Relaxed structures: ScVO4

In ScVO4, every Sc atom was replaced by Y or Lu. Each began in the structure of ScVO4, and the atoms and the lattice relaxed within its symmetry.

ScVO4 (I41/a), relaxed in BEEF-vdW (VASP):
{"group": "I4_1/a", "origin": 2, "cell": {"a": 4.909, "c": 10.808}, "sites": [["O", "16f", 0.1616, 0.4881, 0.7938], ["Sc", "4b", 0, 0.25, 0.625], ["V", "4a", 0, 0.25, 0.125]]}

ScVO4 (I41/a), relaxed in LDA (GPAW):
{"group": "I4_1/a", "origin": 2, "cell": {"a": 4.782, "c": 10.393}, "sites": [["O", "16f", 0.162, 0.4884, 0.7915], ["Sc", "4b", 0, 0.25, 0.625], ["V", "4a", 0, 0.25, 0.125]]}

YVO4 (I41/a), relaxed in BEEF-vdW (VASP):
{"group": "I4_1/a", "origin": 2, "cell": {"a": 5.084, "c": 11.35}, "sites": [["O", "16f", 0.1441, 0.4954, 0.795], ["V", "4a", 0, 0.25, 0.125], ["Y", "4b", 0, 0.25, 0.625]]}

YVO4 (I41/a), relaxed in LDA (GPAW):
{"group": "I4_1/a", "origin": 2, "cell": {"a": 4.945, "c": 10.972}, "sites": [["O", "16f", 0.1462, 0.496, 0.7935], ["V", "4a", 0, 0.25, 0.125], ["Y", "4b", 0, 0.25, 0.625]]}

LuVO4 (I41/a), relaxed in BEEF-vdW (VASP):
{"group": "I4_1/a", "origin": 2, "cell": {"a": 5.038, "c": 11.192}, "sites": [["Lu", "4b", 0, 0.25, 0.625], ["O", "16f", 0.1486, 0.4935, 0.7945], ["V", "4a", 0, 0.25, 0.125]]}

LuVO4 (I41/a), relaxed in LDA (GPAW):
{"group": "I4_1/a", "origin": 2, "cell": {"a": 4.9, "c": 10.803}, "sites": [["Lu", "4b", 0, 0.25, 0.625], ["O", "16f", 0.1508, 0.4939, 0.793], ["V", "4a", 0, 0.25, 0.125]]}

YVO4 (I41/a), held on the lattice of ScVO4, relaxed in r2SCAN (VASP):
{"group": "I4_1/a", "origin": 2, "cell": {"a": 4.865, "c": 10.632}, "sites": [["O", "16f", 0.157, 0.4989, 0.7898], ["V", "4a", 0, 0.25, 0.125], ["Y", "4b", 0, 0.25, 0.625]]}

YVO4 (I41/a), held on the lattice of ScVO4, relaxed in PBEsol (VASP):
{"group": "I4_1/a", "origin": 2, "cell": {"a": 4.845, "c": 10.555}, "sites": [["O", "16f", 0.1586, 0.4987, 0.7891], ["V", "4a", 0, 0.25, 0.125], ["Y", "4b", 0, 0.25, 0.625]]}

YVO4 (I41/a), held on the lattice of ScVO4, relaxed in BEEF-vdW (VASP):
{"group": "I4_1/a", "origin": 2, "cell": {"a": 4.908, "c": 10.813}, "sites": [["O", "16f", 0.1538, 0.4966, 0.791], ["V", "4a", 0, 0.25, 0.125], ["Y", "4b", 0, 0.25, 0.625]]}

YVO4 (I41/a), held on the lattice of ScVO4, relaxed in LDA (GPAW):
{"group": "I4_1/a", "origin": 2, "cell": {"a": 4.782, "c": 10.393}, "sites": [["O", "16f", 0.1591, 0.4998, 0.7889], ["V", "4a", 0, 0.25, 0.125], ["Y", "4b", 0, 0.25, 0.625]]}
